Relaxed structures from a DFT study of Hf on Zn's site in ZnTe (F-43m)

They can include metastable forms and reference structures, such as a clean host or a free molecule. Learned potentials proposed many of the starting structures, and made any amorphous part.

A periodic cell (HfTe27Zn26, charge +2), relaxed in r2SCAN+rVV10:
54
Lattice="9.1221 0 -9.1221 0 9.1221 -9.1221 9.1221 9.1221 0" pbc="T T T"
Te 10.652 10.668 -16.719
Te 13.675 13.672 -16.705
Te 16.624 16.648 -16.622
Te 10.646 7.609 -13.661
Te 7.611 10.643 -13.655
Te 13.683 10.672 -13.684
Te 10.662 13.672 -13.69
Te 16.707 13.675 -13.676
Te 13.683 16.714 -13.683
Zn 6.097 6.105 -12.145
Zn 9.125 9.125 -12.138
Zn 12.145 12.153 -12.14
Te 16.697 10.689 -10.662
Te 13.688 13.675 -10.657
Te 10.75 16.649 -10.737
Te 10.64 4.586 -10.638
Te 7.604 7.605 -10.638
Te 13.664 7.606 -10.644
Te 4.59 10.645 -10.632
Te 10.639 10.637 -10.638
Te 7.611 13.665 -10.635
Zn 9.122 6.111 -9.121
Zn 6.104 9.125 -9.117
Zn 12.142 9.124 -9.123
Zn 9.124 12.145 -9.119
Hf 9.107 18.141 -9.137
Zn 6.022 3.108 -9.041
Zn 3.115 6.023 -9.043
Te 7.604 4.586 -7.604
Te 4.583 7.608 -7.596
Te 10.639 7.604 -7.605
Te 7.606 10.637 -7.604
Te 13.654 10.642 -7.609
Te 10.636 13.665 -7.606
Zn 3.043 3.058 -6.075
Zn 6.072 6.078 -6.066
Zn 12.149 6.106 -6.096
Zn 9.12 9.123 -6.101
Zn 6.104 12.155 -6.099
Zn 6.009 0.104 -6.006
Zn 9.047 3.107 -6.024
Zn 0.075 6.023 -6.006
Zn 3.094 9.076 -6.027
Te 4.56 4.554 -4.56
Te 7.601 7.605 -4.578
Te 10.632 10.641 -4.588
Zn 3.119 0.105 -3.114
Zn 0.079 3.108 -3.097
Zn 9.058 6.022 -3.109
Zn 6.027 9.072 -3.096
Zn 6.08 3.06 -3.043
Zn 3.053 6.079 -3.05
Zn 3.096 3.105 -0.075
Zn 6.012 6.021 -0.07

A periodic cell (HfTe27Zn26), relaxed in r2SCAN+rVV10:
54
Lattice="9.1221 0 -9.1221 0 9.1221 -9.1221 9.1221 9.1221 0" pbc="T T T"
Te 10.604 10.531 -16.749
Te 13.594 13.555 -16.677
Te 16.54 16.676 -16.672
Zn 9.12 6.13 -15.196
Zn 12.253 9.217 -15.1
Zn 15.099 12.052 -15.119
Te 10.685 13.562 -13.756
Te 16.669 13.72 -13.763
Te 10.63 7.631 -13.697
Te 7.58 10.661 -13.681
Te 13.642 16.725 -13.732
Te 13.845 10.461 -13.516
Zn 9.16 3.2 -12.262
Zn 12.244 12.053 -12.26
Zn 12.156 6.114 -12.179
Zn 9.115 9.141 -12.163
Zn 15.188 15.234 -12.191
Te 16.563 10.915 -10.821
Te 10.714 16.663 -10.828
Te 10.633 4.597 -10.652
Te 7.572 7.618 -10.667
Te 4.559 10.661 -10.659
Te 10.621 10.672 -10.662
Te 7.573 13.734 -10.655
Te 13.618 13.72 -10.704
Te 13.625 7.599 -10.631
Zn 12.092 3.015 -9.162
Zn 6.003 3.196 -9.098
Zn 14.998 5.991 -9.098
Zn 3.067 6.119 -9.118
Zn 9.102 6.129 -9.145
Zn 6.075 9.14 -9.12
Zn 12.13 9.151 -9.137
Zn 9.084 12.187 -9.149
Te 7.6 4.597 -7.611
Te 4.545 7.633 -7.602
Te 10.623 7.62 -7.618
Te 7.578 10.668 -7.612
Te 13.646 10.694 -7.635
Te 10.598 13.74 -7.646
Zn 9.081 3.024 -6.133
Zn 6.069 6.112 -6.087
Zn 12.115 6.064 -6.123
Zn 9.101 9.142 -6.106
Zn 12.131 12.233 -6.122
Zn 5.994 0.098 -6.043
Te 4.536 4.583 -4.584
Te 7.607 7.597 -4.609
Te 10.619 10.691 -4.609
Zn 9.128 5.988 -3.228
Zn 3.089 0.098 -3.135
Zn 6.066 3.097 -3.052
Zn 7.129 7.972 -1.973
Hf 8.863 9.077 -0.281

A periodic cell (HfTe27Zn26, atomic moments summing to 1.2 μB), relaxed in r2SCAN+rVV10:
54
Lattice="9.1221 0 -9.1221 0 9.1221 -9.1221 9.1221 9.1221 0" pbc="T T T"
Te 13.686 13.685 -16.72
Te 10.733 10.741 -16.632
Te 16.648 16.627 -16.649
Zn 6.064 9.119 -15.184
Te 10.645 7.6 -13.681
Te 7.6 10.638 -13.685
Te 13.685 10.657 -13.68
Te 10.646 13.685 -13.679
Te 16.719 13.683 -13.684
Te 13.682 16.717 -13.683
Zn 6.083 6.091 -12.159
Zn 12.162 6.087 -12.16
Zn 3.058 9.12 -12.179
Zn 9.122 9.131 -12.163
Zn 12.158 12.172 -12.156
Te 16.639 10.736 -10.725
Te 10.717 16.627 -10.716
Te 10.641 4.561 -10.642
Te 7.601 7.601 -10.642
Te 13.681 7.6 -10.646
Te 4.558 10.636 -10.643
Te 10.643 10.639 -10.644
Te 7.596 13.666 -10.648
Te 13.681 13.683 -10.646
Zn 6.05 3.076 -9.104
Zn 3.068 6.055 -9.101
Zn 9.123 6.091 -9.12
Hf 0.003 9.122 -9.118
Zn 6.081 9.131 -9.12
Zn 12.165 9.13 -9.12
Zn 9.123 12.167 -9.12
Te 7.602 4.561 -7.602
Te 4.561 7.601 -7.598
Te 10.642 7.6 -7.601
Te 7.601 10.64 -7.6
Te 13.685 10.637 -7.601
Te 10.646 13.669 -7.597
Zn 3.047 3.037 -6.075
Zn 0.02 6.055 -6.053
Zn 6.082 6.087 -6.082
Zn 12.162 6.091 -6.081
Zn 9.123 9.13 -6.078
Zn 6.088 12.172 -6.085
Zn 9.104 3.079 -6.046
Zn 3.075 9.112 -6.046
Te 4.56 4.56 -4.561
Te 7.597 7.599 -4.564
Te 10.643 10.638 -4.559
Zn 0.017 3.076 -3.072
Zn 9.101 6.056 -3.065
Zn 6.054 9.111 -3.068
Zn 6.075 3.036 -3.045
Zn 3.075 3.079 -0.017
Zn 6.056 6.055 -0.021

A periodic cell (HfTe27Zn26, charge -2), relaxed in r2SCAN+rVV10:
54
Lattice="9.1221 0 -9.1221 0 9.1221 -9.1221 9.1221 9.1221 0" pbc="T T T"
Te 10.608 10.661 -16.809
Te 16.579 16.757 -16.755
Te 13.613 13.633 -16.687
Zn 18.19 15.312 -15.315
Zn 12.188 9.279 -15.213
Zn 15.105 12.101 -15.126
Te 10.601 7.668 -13.763
Te 16.673 13.8 -13.818
Te 7.557 10.663 -13.749
Te 10.688 13.585 -13.675
Te 13.756 10.503 -13.605
Te 13.596 16.661 -13.617
Zn 12.128 6.179 -12.213
Zn 9.102 9.182 -12.198
Zn 12.338 12.165 -12.166
Zn 15.109 15.116 -12.097
Te 16.416 11.067 -11.165
Te 10.627 4.619 -10.706
Te 7.564 7.62 -10.704
Te 4.553 10.668 -10.68
Te 10.629 10.677 -10.671
Te 7.567 13.743 -10.67
Te 13.614 7.624 -10.648
Te 10.609 16.713 -10.632
Te 13.771 13.578 -10.501
Hf 17.795 9.478 -9.504
Zn 12.134 3.083 -9.179
Zn 9.05 6.086 -9.16
Zn 9.095 12.203 -9.161
Zn 12.223 15.183 -9.232
Zn 15.058 6.067 -9.091
Zn 6.065 9.129 -9.135
Zn 12.106 9.13 -9.125
Zn 6.959 1.984 -8.272
Te 7.506 4.569 -7.675
Te 10.612 13.739 -7.651
Te 4.507 7.638 -7.633
Te 10.58 7.582 -7.627
Te 7.565 10.679 -7.627
Te 13.57 10.618 -7.548
Zn 9.099 3.138 -6.16
Zn 6.05 6.107 -6.14
Zn 12.085 6.069 -6.078
Zn 9.074 9.138 -6.113
Zn 12.111 12.221 -6.104
Zn 15.062 9.066 -6.024
Te 4.518 4.605 -4.585
Te 7.607 7.554 -4.634
Te 10.628 10.652 -4.611
Zn 0.057 3.215 -3.243
Zn 6.078 3.09 -3.085
Zn 9.18 6.07 -3.148
Zn 12.116 9.132 -3.029
Zn 7.087 8.186 -2.071

A periodic cell (HfTe27Zn26, charge -2, atomic moments summing to 1.2 μB), relaxed in r2SCAN+rVV10:
54
Lattice="9.1221 0 -9.1221 0 9.1221 -9.1221 9.1221 9.1221 0" pbc="T T T"
Zn 15.144 15.207 -18.161
Te 13.573 13.541 -16.941
Te 16.766 16.798 -16.798
Te 10.704 10.803 -16.338
Zn 15.223 12.45 -15.249
Zn 18.139 15.227 -15.17
Zn 12.236 9.129 -15.067
Te 13.835 16.591 -13.85
Te 10.631 7.616 -13.673
Te 13.741 10.751 -13.705
Te 10.675 13.787 -13.663
Te 7.553 10.687 -13.633
Te 16.908 13.557 -13.626
Zn 12.389 18.141 -12.379
Zn 15.361 15.13 -12.275
Zn 9.121 9.154 -12.158
Zn 15.118 9.151 -12.167
Zn 12.188 12.21 -12.178
Zn 12.099 6.112 -12.094
Te 10.788 16.768 -10.776
Te 10.55 4.588 -10.742
Te 7.596 7.612 -10.652
Te 4.599 10.599 -10.732
Te 10.648 10.687 -10.657
Te 16.408 10.825 -10.688
Te 13.672 13.787 -10.674
Te 13.657 7.619 -10.63
Te 7.615 13.757 -10.632
Hf 9.313 0.341 -9.263
Zn 9.155 6.08 -9.177
Zn 3.033 6.148 -9.146
Zn 6.108 9.177 -9.138
Zn 12.142 9.155 -9.119
Zn 9.129 12.212 -9.122
Zn 5.931 3.175 -9.043
Te 7.58 4.624 -7.584
Te 10.631 7.594 -7.621
Te 4.554 7.668 -7.6
Te 7.597 10.702 -7.605
Te 13.623 10.696 -7.569
Te 10.632 13.766 -7.616
Zn 12.249 6.005 -6.245
Zn 6.127 0.04 -6.142
Zn 3.03 3.16 -6.072
Zn 6.087 6.171 -6.068
Zn 9.12 9.159 -6.122
Zn 9.022 3.195 -5.919
Te 10.764 10.567 -4.66
Te 4.56 4.647 -4.541
Te 7.606 7.678 -4.537
Zn 6.068 3.124 -3.002
Zn 9.149 6.154 -3.021
Zn 0.719 1.904 -2.3
Zn 2.321 2.271 -0.546

A periodic cell (HfTe27Zn26, charge -4), relaxed in r2SCAN+rVV10:
54
Lattice="9.1221 0 -9.1221 0 9.1221 -9.1221 9.1221 9.1221 0" pbc="T T T"
Te 10.549 10.735 -16.807
Te 16.656 16.749 -16.753
Te 13.662 13.664 -16.693
Zn 12.109 9.354 -15.257
Zn 18.067 15.216 -15.211
Zn 15.157 12.216 -15.044
Te 10.575 7.679 -13.795
Te 7.535 10.695 -13.753
Te 13.709 10.54 -13.655
Te 10.679 13.665 -13.691
Te 13.689 16.66 -13.677
Te 16.828 13.634 -13.622
Zn 12.07 6.169 -12.225
Zn 9.077 9.178 -12.219
Zn 12.322 12.212 -12.2
Zn 15.178 15.061 -12.186
Te 16.234 11.084 -11.17
Te 10.563 4.629 -10.749
Te 7.535 7.643 -10.705
Te 13.569 7.604 -10.667
Te 4.484 10.694 -10.702
Te 10.608 10.702 -10.705
Te 7.543 13.747 -10.696
Te 10.619 16.744 -10.699
Te 13.757 13.62 -10.531
Hf 17.76 9.539 -9.612
Zn 12.165 15.205 -9.297
Zn 9.058 6.1 -9.177
Zn 6.024 9.178 -9.162
Zn 12.099 9.156 -9.156
Zn 9.073 12.213 -9.166
Zn 12.075 3.164 -9.147
Zn 15.096 6.128 -9.097
Zn 7.012 2.026 -8.303
Te 7.499 4.617 -7.672
Te 10.587 7.602 -7.654
Te 4.451 7.675 -7.665
Te 10.575 13.771 -7.668
Te 7.536 10.701 -7.629
Te 13.578 10.664 -7.615
Zn 6.018 6.16 -6.172
Zn 12.081 12.221 -6.165
Zn 9.102 3.163 -6.147
Zn 12.131 6.104 -6.11
Zn 15.104 9.103 -6.122
Zn 9.084 9.156 -6.139
Te 7.583 7.591 -4.675
Te 10.635 10.661 -4.669
Te 4.489 4.623 -4.628
Zn 6.019 3.101 -3.095
Zn 9.148 6.128 -3.134
Zn 12.121 9.098 -3.139
Zn 0.858 2.023 -2.1
Zn 7.024 8.216 -2.102

A periodic cell (HfTe27Zn26, charge -3, atomic moments summing to 0.6 μB), relaxed in r2SCAN+rVV10:
54
Lattice="9.1221 0 -9.1221 0 9.1221 -9.1221 9.1221 9.1221 0" pbc="T T T"
Te 10.553 10.735 -16.805
Te 16.681 16.79 -16.784
Te 13.684 13.647 -16.684
Zn 12.114 9.319 -15.247
Zn 18.089 15.241 -15.238
Zn 15.176 12.185 -15.055
Te 10.58 7.67 -13.781
Te 13.707 10.537 -13.657
Te 7.545 10.685 -13.732
Te 10.687 13.646 -13.676
Te 16.848 13.632 -13.662
Te 13.71 16.61 -13.662
Zn 12.095 6.168 -12.235
Zn 9.082 9.159 -12.202
Zn 12.313 12.182 -12.183
Zn 15.198 15.009 -12.168
Te 16.226 11.238 -11.155
Te 10.605 4.603 -10.752
Te 7.538 7.608 -10.702
Te 13.587 7.603 -10.659
Te 4.503 10.684 -10.694
Te 10.606 10.684 -10.69
Te 7.557 13.765 -10.683
Te 10.585 16.787 -10.686
Te 13.709 13.629 -10.511
Hf 17.743 9.662 -9.626
Zn 12.126 15.237 -9.277
Zn 9.051 6.054 -9.196
Zn 12.081 9.124 -9.16
Zn 6.037 9.159 -9.158
Zn 9.074 12.209 -9.166
Zn 12.111 3.164 -9.145
Zn 15.098 6.128 -9.077
Zn 6.761 2.174 -8.451
Te 10.584 7.552 -7.658
Te 4.459 7.668 -7.66
Te 10.574 13.767 -7.668
Te 7.503 4.602 -7.63
Te 7.552 10.684 -7.634
Te 13.544 10.595 -7.544
Zn 9.085 9.127 -6.157
Zn 12.094 12.268 -6.152
Zn 9.099 3.159 -6.116
Zn 12.137 6.075 -6.107
Zn 6.006 6.168 -6.148
Zn 15.132 9.064 -6.073
Te 7.587 7.598 -4.656
Te 10.707 10.595 -4.703
Te 4.511 4.615 -4.609
Zn 6.046 3.103 -3.068
Zn 9.166 6.123 -3.142
Zn 12.172 9.058 -3.117
Zn 0.735 2.124 -2.317
Zn 7.006 8.312 -2.111

A periodic cell (HfTe27Zn26, charge -1, atomic moments summing to 0.6 μB), relaxed in r2SCAN+rVV10:
54
Lattice="9.1221 0 -9.1221 0 9.1221 -9.1221 9.1221 9.1221 0" pbc="T T T"
Te 10.615 10.569 -16.746
Te 13.608 13.567 -16.686
Te 16.527 16.661 -16.681
Zn 9.09 6.146 -15.216
Zn 12.242 9.239 -15.121
Zn 15.094 12.057 -15.122
Te 16.667 13.72 -13.769
Te 10.63 7.635 -13.716
Te 7.581 10.661 -13.695
Te 10.68 13.571 -13.749
Te 13.639 16.724 -13.725
Te 13.835 10.461 -13.526
Zn 12.246 12.06 -12.266
Zn 9.109 3.174 -12.235
Zn 12.144 6.119 -12.178
Zn 9.117 9.14 -12.175
Zn 15.176 15.216 -12.192
Te 16.525 10.904 -10.844
Te 10.689 16.664 -10.829
Te 10.629 4.585 -10.661
Te 7.572 7.611 -10.67
Te 13.627 7.6 -10.656
Te 4.546 10.66 -10.661
Te 10.622 10.668 -10.665
Te 7.565 13.729 -10.672
Te 13.606 13.718 -10.695
Zn 3.034 6.144 -9.158
Zn 12.142 9.13 -9.152
Zn 9.081 12.198 -9.161
Zn 12.09 3.019 -9.137
Zn 6.017 3.171 -9.134
Zn 15.009 6.012 -9.102
Zn 9.103 6.11 -9.142
Zn 6.066 9.139 -9.124
Te 7.586 4.586 -7.612
Te 4.526 7.634 -7.612
Te 10.626 7.616 -7.621
Te 7.577 10.668 -7.621
Te 13.645 10.685 -7.637
Te 10.597 13.742 -7.65
Zn 6.004 0.073 -6.054
Zn 9.106 3.024 -6.145
Zn 6.066 6.118 -6.1
Zn 12.122 6.057 -6.119
Zn 9.096 9.131 -6.108
Zn 12.117 12.219 -6.127
Te 4.528 4.582 -4.593
Te 7.596 7.597 -4.624
Te 10.607 10.684 -4.599
Zn 9.136 6.014 -3.221
Zn 3.066 0.073 -3.117
Zn 6.06 3.088 -3.058
Zn 7.183 8.002 -1.949
Hf 8.878 9.115 -0.248

A periodic cell (HfTe27Zn26, charge +1, atomic moments summing to 0.6 μB), relaxed in r2SCAN+rVV10:
54
Lattice="9.1221 0 -9.1221 0 9.1221 -9.1221 9.1221 9.1221 0" pbc="T T T"
Te 10.705 10.708 -16.672
Te 13.663 13.666 -16.707
Te 16.6 16.622 -16.655
Te 10.641 7.603 -13.681
Te 7.606 10.638 -13.681
Te 13.681 10.661 -13.683
Te 10.65 13.682 -13.679
Te 16.717 13.681 -13.685
Te 13.682 16.715 -13.682
Zn 6.09 6.097 -12.155
Zn 9.123 9.13 -12.152
Zn 12.155 12.167 -12.149
Te 16.658 10.714 -10.7
Te 13.696 13.671 -10.654
Te 10.768 16.632 -10.707
Te 10.641 4.569 -10.64
Te 7.603 7.6 -10.644
Te 13.669 7.602 -10.644
Te 4.576 10.645 -10.643
Te 10.641 10.643 -10.643
Te 7.602 13.676 -10.643
Zn 6.047 3.082 -9.083
Zn 3.11 6.029 -9.078
Zn 9.122 6.099 -9.12
Zn 6.094 9.13 -9.122
Zn 12.153 9.131 -9.118
Zn 9.123 12.162 -9.12
Hf 9.113 18.195 -9.127
Te 7.603 4.566 -7.602
Te 4.577 7.602 -7.597
Te 10.64 7.6 -7.6
Te 7.602 10.643 -7.601
Te 13.671 10.644 -7.601
Te 10.642 13.675 -7.602
Zn 3.039 3.052 -6.071
Zn 6.084 6.084 -6.072
Zn 12.154 6.098 -6.084
Zn 9.123 9.13 -6.088
Zn 6.092 12.165 -6.09
Zn 6.034 0.048 -6.037
Zn 9.077 3.096 -6.034
Zn 0.042 6.046 -6.04
Zn 3.085 9.096 -6.042
Te 4.56 4.561 -4.561
Te 7.604 7.602 -4.561
Te 10.638 10.639 -4.563
Zn 3.093 0.051 -3.082
Zn 0.05 3.097 -3.084
Zn 9.087 6.051 -3.074
Zn 6.037 9.097 -3.079
Zn 6.086 3.053 -3.05
Zn 3.042 6.085 -3.045
Zn 3.076 3.08 -0.039
Zn 6.01 6.021 -0.038

A periodic cell (HfTe27Zn26, charge -1, atomic moments summing to 0.6 μB), relaxed in r2SCAN+rVV10:
54
Lattice="9.1221 0 -9.1221 0 9.1221 -9.1221 9.1221 9.1221 0" pbc="T T T"
Te 10.596 10.608 -16.773
Te 13.626 13.585 -16.674
Te 16.613 16.689 -16.736
Zn 12.193 9.215 -15.178
Zn 18.222 15.246 -15.244
Zn 15.104 12.061 -15.113
Te 16.683 13.732 -13.773
Te 10.616 7.625 -13.725
Te 7.591 10.661 -13.698
Te 10.693 13.585 -13.725
Te 13.652 16.719 -13.695
Te 13.775 10.446 -13.591
Zn 12.258 12.058 -12.254
Zn 9.142 3.173 -12.232
Zn 12.144 6.129 -12.184
Zn 3.047 9.124 -12.164
Zn 9.125 9.146 -12.174
Zn 15.184 15.198 -12.174
Te 16.377 10.962 -10.997
Te 10.632 4.597 -10.652
Te 7.576 7.617 -10.666
Te 4.563 10.658 -10.659
Te 10.638 10.66 -10.655
Te 7.592 13.732 -10.658
Te 13.608 13.712 -10.674
Te 10.64 16.691 -10.701
Te 13.638 7.582 -10.636
Hf 17.904 9.299 -9.457
Zn 12.129 3.042 -9.148
Zn 6.014 3.142 -9.099
Zn 15.058 6.02 -9.078
Zn 9.104 6.126 -9.133
Zn 6.069 9.139 -9.111
Zn 12.161 9.136 -9.134
Zn 9.098 12.185 -9.142
Zn 12.134 15.229 -9.146
Te 7.583 4.592 -7.617
Te 4.522 7.616 -7.621
Te 10.638 7.616 -7.608
Te 7.585 10.661 -7.603
Te 13.672 10.657 -7.601
Te 10.624 13.692 -7.613
Zn 9.098 3.057 -6.127
Zn 6.05 6.111 -6.101
Zn 12.137 6.066 -6.098
Zn 9.114 9.142 -6.088
Zn 15.184 9.122 -6.064
Zn 12.143 12.171 -6.08
Te 4.538 4.578 -4.575
Te 7.622 7.563 -4.632
Te 10.625 10.654 -4.55
Zn 9.176 6.034 -3.174
Zn 6.085 3.088 -3.048
Zn 7.16 8.031 -2.018

A periodic cell (HfTe27Zn26, charge -1, atomic moments summing to 0.6 μB), relaxed in r2SCAN+rVV10:
54
Lattice="9.1221 0 -9.1221 0 9.1221 -9.1221 9.1221 9.1221 0" pbc="T T T"
Zn 12.087 12.08 -18.171
Zn 15.092 15.228 -18.099
Te 10.571 10.459 -16.83
Te 13.672 13.609 -16.7
Te 16.763 16.795 -16.745
Zn 9.2 12.054 -15.315
Zn 9.109 6.129 -15.213
Zn 12.157 9.214 -15.218
Zn 15.254 12.178 -15.163
Zn 12.209 15.206 -15.194
Te 10.718 13.568 -13.76
Te 10.655 7.627 -13.677
Te 7.608 10.669 -13.679
Te 16.753 13.701 -13.657
Te 13.695 16.741 -13.674
Te 13.745 10.638 -13.644
Zn 9.323 15.137 -12.289
Zn 6.094 6.104 -12.154
Zn 9.126 9.149 -12.166
Zn 9.107 3.033 -12.117
Zn 12.147 6.105 -12.135
Zn 15.277 9.326 -12.052
Zn 12.224 12.168 -12.132
Te 10.667 4.558 -10.621
Te 7.621 7.611 -10.627
Te 13.586 7.636 -10.554
Te 4.575 10.663 -10.638
Te 10.643 10.668 -10.631
Te 7.664 13.739 -10.638
Te 13.707 13.701 -10.618
Te 10.591 16.752 -10.632
Te 17.007 10.677 -10.362
Zn 6.122 3.029 -9.141
Zn 3.029 6.131 -9.134
Zn 9.133 6.072 -9.109
Zn 6.085 9.145 -9.115
Zn 9.159 12.209 -9.09
Zn 12.129 9.187 -9.043
Te 7.62 4.556 -7.576
Te 4.581 7.618 -7.583
Te 10.655 7.587 -7.579
Te 7.629 10.655 -7.596
Te 13.681 10.691 -7.579
Te 10.663 13.72 -7.58
Zn 6.088 0.017 -6.096
Zn 6.124 6.108 -6.071
Zn 9.191 9.163 -6.078
Zn 3.067 3.1 -6.048
Te 7.729 7.584 -4.59
Te 10.665 10.686 -4.55
Te 4.584 4.617 -4.531
Zn 3.022 0.006 -3.024
Zn 6.102 3.095 -3.023
Hf 7.665 7.766 -1.431

A periodic cell (HfTe27Zn26, charge -3, atomic moments summing to 0.5 μB), relaxed in r2SCAN+rVV10:
54
Lattice="9.1221 0 -9.1221 0 9.1221 -9.1221 9.1221 9.1221 0" pbc="T T T"
Te 10.56 10.735 -16.862
Te 16.667 16.796 -16.766
Te 13.7 13.67 -16.654
Zn 12.085 9.314 -15.29
Zn 18.086 15.232 -15.231
Zn 15.172 12.175 -15.031
Te 10.577 7.669 -13.787
Te 7.569 10.702 -13.756
Te 13.662 10.528 -13.685
Te 10.673 13.658 -13.696
Te 16.849 13.628 -13.626
Te 13.707 16.63 -13.636
Zn 12.092 6.171 -12.237
Zn 9.095 9.185 -12.208
Zn 12.3 12.2 -12.206
Zn 12.199 18.209 -12.197
Zn 15.195 15.034 -12.138
Te 16.106 11.086 -11.208
Te 10.64 4.622 -10.675
Te 7.562 7.63 -10.701
Te 4.55 10.695 -10.683
Te 10.616 10.701 -10.684
Te 7.578 13.779 -10.684
Te 10.594 16.798 -10.685
Te 13.578 7.594 -10.647
Te 13.7 13.63 -10.525
Hf 17.743 9.624 -9.657
Zn 12.139 15.241 -9.274
Zn 9.057 6.099 -9.155
Zn 9.088 12.22 -9.156
Zn 12.179 3.146 -9.118
Zn 15.113 6.128 -9.073
Zn 6.066 9.164 -9.138
Zn 12.108 9.157 -9.145
Zn 6.933 2.025 -8.298
Te 7.482 4.605 -7.684
Te 4.466 7.672 -7.662
Te 10.604 7.592 -7.638
Te 7.569 10.698 -7.613
Te 10.588 13.769 -7.65
Te 13.56 10.634 -7.54
Zn 9.107 3.179 -6.181
Zn 6.021 6.153 -6.167
Zn 12.139 6.101 -6.086
Zn 9.095 9.146 -6.127
Zn 15.116 9.081 -6.061
Zn 12.088 12.258 -6.116
Te 7.581 7.591 -4.67
Te 4.519 4.625 -4.601
Te 10.689 10.608 -4.625
Zn 9.175 6.142 -3.155
Zn 6.077 3.113 -3.08
Zn 0.394 2.447 -2.498
Zn 7.043 8.173 -2.086

A periodic cell (HfTe27Zn26, charge -3, atomic moments summing to 0.6 μB), relaxed in r2SCAN+rVV10:
54
Lattice="9.1221 0 -9.1221 0 9.1221 -9.1221 9.1221 9.1221 0" pbc="T T T"
Te 10.603 10.702 -16.836
Te 16.635 16.777 -16.775
Te 13.66 13.662 -16.683
Zn 12.163 9.325 -15.255
Zn 18.162 15.296 -15.309
Zn 15.125 12.122 -15.105
Te 10.609 7.679 -13.791
Te 7.573 10.691 -13.77
Te 16.718 13.767 -13.769
Te 10.686 13.643 -13.694
Te 13.724 10.527 -13.625
Te 13.649 16.688 -13.64
Zn 12.121 6.178 -12.235
Zn 9.111 9.195 -12.228
Zn 12.325 12.213 -12.195
Zn 15.131 15.121 -12.109
Te 16.32 11.071 -11.162
Te 10.652 4.626 -10.695
Te 7.585 7.636 -10.711
Te 4.567 10.697 -10.69
Te 10.634 10.698 -10.694
Te 7.573 13.759 -10.685
Te 10.618 16.754 -10.663
Te 13.587 7.61 -10.648
Te 13.763 13.607 -10.515
Hf 17.795 9.501 -9.544
Zn 12.206 15.219 -9.263
Zn 9.075 6.101 -9.153
Zn 9.102 12.219 -9.175
Zn 12.161 3.099 -9.144
Zn 15.101 6.104 -9.093
Zn 6.076 9.151 -9.15
Zn 12.11 9.152 -9.138
Zn 7.012 1.951 -8.243
Te 7.513 4.595 -7.694
Te 10.618 13.752 -7.663
Te 10.606 7.602 -7.627
Te 4.508 7.662 -7.648
Te 13.576 10.643 -7.571
Te 7.579 10.693 -7.63
Zn 9.136 3.159 -6.195
Zn 6.092 6.149 -6.158
Zn 12.128 6.094 -6.08
Zn 9.096 9.149 -6.113
Zn 15.105 9.087 -6.072
Zn 12.111 12.224 -6.118
Te 4.532 4.626 -4.615
Te 7.605 7.603 -4.638
Te 10.649 10.662 -4.603
Zn 0.055 3.131 -3.13
Zn 6.088 3.111 -3.104
Zn 9.182 6.124 -3.143
Zn 3.026 0.008 -3.034
Zn 7.062 8.173 -2.019
